HfPt2Cu (P4/mmm)

This crystal was derived from HfPt2Ni (P4/mmm) by replacing Ni by Cu.

How was it computed?
Structure relaxed by r2SCAN in our DFT code. Relaxed separately: the hybrid HSE06 (our DFT code).

Computing times, on virtual CPUs of a shared Intel Xeon server
Method | k-points | One run
r2SCAN (our DFT code) | 10×10×10 | 81 s on 1 CPU
LAK (VASP) | 10×10×10 | not given
HSE06 (our DFT code) | 8×8×8 | 69 s on 4 CPUs
One run is the wall time to compute the 4-atom cell from scratch, at fixed geometry with those k-points, plus any analysis of its bands, orbitals and charges, which differs between methods.

The plasma energy is the unscreened one, from the bands' slopes on the Fermi surface, which was sampled on a fine grid of its own, and not on the k-mesh. It is not the plasmon's energy, which is shifted by transitions between bands. Among metals that have been measured, Drude fits to optical data mostly come within 10% of such values for simple and noble metals. They are up to about 40% lower for transition metals and their compounds, and lower still for strongly correlated ones. The mean over directions is a root mean square, and can be far from the value in any one direction: here the values in the basal plane and along c differ by a factor of up to 1.8. Spin-orbit coupling can matter with Hf and Pt: in tests on metals with 5d elements, it lowered the plasma energy by 5% typically and 17% at most. The resistivity is only the part that phonons cause in a perfect, ordered crystal, by the Boltzmann equation with harmonic phonons and no thermal expansion. In tests, half of 74 compounds measured 1.1 to 2 times r2SCAN's value, or 1.2 to 2.1 times PBEsol's, in part from their defects. A quarter measured more, carbides often several times as much, and a few about a third less than was computed. Spin-orbit coupling is left out, and can matter with Hf or Pt: in tests with Ta, W, Re, Ir and Pt, leaving it out put the resistivity 4 to 36% low. The mean over directions is the inverse of the mean conductivity, and is near a polycrystal's value. HSE06 tends to make a metal's bands too wide and its moments too large, so a GGA is often nearer to measurement.

What does the calculation predict?
Property | Method and value
Formation energy (eV/atom) | r2SCAN gives −0.780, HSE06 gives −0.845
Volume per atom (Å³) | r2SCAN gives 15.53, HSE06 gives 15.59
Resistivity from phonons at 300 K (mean over directions), in μΩ cm | r2SCAN gives 25.6
Drude plasma energy (mean over directions), in eV | r2SCAN gives 4.37

It has no band gap in r2SCAN. It has none in HSE06 either.

What is known of its stability?
At 0 K, r2SCAN finds no imaginary vibration in a supercell of 108 atoms.

Where are the atoms?
Tetragonal, P4/mmm (No. 123), with a = 4.025 Å, c = 3.834 Å
Cu 1c (1/2, 1/2, 0)
Hf 1a (0, 0, 0)
Pt 2e (0, 1/2, 1/2)